Computed properties of SnTiO2S (P4/mmm)

This crystal was derived from PbZrO2S (P4/mmm; itself made from PbZrO3 by substitution) by replacing Zr by Hf, then replacing Hf by Ti, then replacing Pb by Sn.

The geometry is from PBE (Quantum ESPRESSO, 60 Ry cutoff) under symmetry constraints. Values from the machine-learned potential SevenNet-0 follow a separate relaxation.

Computing times, on virtual CPUs of a shared server
Method | k-points | One run
PBE (Quantum ESPRESSO) | 9×9×7 | 88 s on 2 CPUs
r2SCAN+rVV10 (VASP) | 9×9×7 | not given
SevenNet-0 | n/a | under 1 s on 1 CPU
One run is the wall time to compute the 5-atom cell from scratch, at fixed geometry with those k-points, plus any analysis of its bands, orbitals and charges, which differs between methods.

A machine-learned potential finds that this structure, once disturbed, distorts and gains at least 139 meV per atom. The density of states is a broadened average over interpolated bands, and can be 20% or more from the value at the Fermi level itself. The formation energy's elemental references include the S8 molecule.

Property | PBE | SevenNet-0
Formation energy (eV/atom) | −1.673 | −1.695
Volume per atom (Å³) | 15.38 | 14.97
Bulk modulus (GPa) | n/a | 116
Density of states at E_F (states/eV per atom) | 0.08 | n/a

It has no band gap in PBE.

At 0 K, SevenNet-0 finds it unstable, with imaginary vibration at the zone centre (down to 314i cm⁻¹).

The crystal is tetragonal (P4/mmm). Its primitive cell in extended XYZ format, in Å:
5
Lattice="3.9188 0 0 0 3.9188 0 0 0 5.0076" pbc="T T T"
O 0 1.959 0
O 1.959 0 0
S 0 0 2.504
Ti 0 0 0
Sn 1.959 1.959 2.504